Relaxed structures: HfZrN2

A uniaxial stress strained HfZrN2 along [100]. Positive strain is tensile. Indices refer to the conventional cell of the ordered crystal (C2/m). On the cubic axes of the simpler crystal in which Zr and Hf aren't told apart, [100] is of the type <332>. The atoms and the rest of the lattice relaxed, so that the only stress is the imposed one.

HfZrN2 (C2/m), relaxed in PBE (VASP):
{"group": "C2/m", "cell": {"a": 10.705, "b": 3.228, "c": 11.191, "beta": 100.09}, "sites": [["Hf", "2a", 0, 0, 0], ["Hf", "2c", 0, 0, 0.5], ["Hf", "4i", 0.2479, 0, 0.3735], ["N", "4i", 0.1217, 0.5, 0.9402], ["N", "4i", 0.1237, 0, 0.1871], ["N", "4i", 0.1269, 0.5, 0.4408], ["N", "4i", 0.1281, 0, 0.682], ["Zr", "4i", 0.0022, 0.5, 0.7496], ["Zr", "4i", 0.2486, 0, 0.8741]]}

HfZrN2 (C2/m), +1% uniaxial strain along [100], relaxed in PBE (VASP):
{"group": "C2/m", "cell": {"a": 10.812, "b": 3.217, "c": 11.168, "beta": 100.16}, "sites": [["Hf", "2a", 0, 0, 0], ["Hf", "2c", 0, 0, 0.5], ["Hf", "4i", 0.248, 0, 0.3735], ["N", "4i", 0.1215, 0.5, 0.9401], ["N", "4i", 0.1237, 0, 0.1872], ["N", "4i", 0.127, 0.5, 0.4407], ["N", "4i", 0.1282, 0, 0.6821], ["Zr", "4i", 0.0022, 0.5, 0.7495], ["Zr", "4i", 0.2487, 0, 0.8743]]}

HfZrN2 (C2/m), +2% uniaxial strain along [100], relaxed in PBE (VASP):
{"group": "C2/m", "cell": {"a": 10.919, "b": 3.206, "c": 11.148, "beta": 100.24}, "sites": [["Hf", "2a", 0, 0, 0], ["Hf", "2c", 0, 0, 0.5], ["Hf", "4i", 0.2481, 0, 0.3735], ["N", "4i", 0.1213, 0.5, 0.9401], ["N", "4i", 0.1237, 0, 0.1872], ["N", "4i", 0.1271, 0.5, 0.4406], ["N", "4i", 0.1283, 0, 0.6822], ["Zr", "4i", 0.0021, 0.5, 0.7494], ["Zr", "4i", 0.2488, 0, 0.8745]]}

HfZrN2 (C2/m), +3% uniaxial strain along [100], relaxed in PBE (VASP):
{"group": "C2/m", "cell": {"a": 11.027, "b": 3.195, "c": 11.128, "beta": 100.32}, "sites": [["Hf", "2a", 0, 0, 0], ["Hf", "2c", 0, 0, 0.5], ["Hf", "4i", 0.2481, 0, 0.3735], ["N", "4i", 0.121, 0.5, 0.94], ["N", "4i", 0.1237, 0, 0.1873], ["N", "4i", 0.1273, 0.5, 0.4405], ["N", "4i", 0.1284, 0, 0.6823], ["Zr", "4i", 0.0021, 0.5, 0.7493], ["Zr", "4i", 0.2488, 0, 0.8746]]}

HfZrN2 (C2/m), +3% uniaxial strain along [100], other dimensions held, relaxed in PBE (VASP):
{"group": "C2/m", "cell": {"a": 11.027, "b": 3.228, "c": 11.201, "beta": 100.39}, "sites": [["Hf", "2a", 0, 0, 0], ["Hf", "2c", 0, 0, 0.5], ["Hf", "4i", 0.2482, 0, 0.3735], ["N", "4i", 0.1209, 0.5, 0.9401], ["N", "4i", 0.1237, 0, 0.1873], ["N", "4i", 0.1273, 0.5, 0.4406], ["N", "4i", 0.1285, 0, 0.6821], ["Zr", "4i", 0.0022, 0.5, 0.7494], ["Zr", "4i", 0.2488, 0, 0.8746]]}
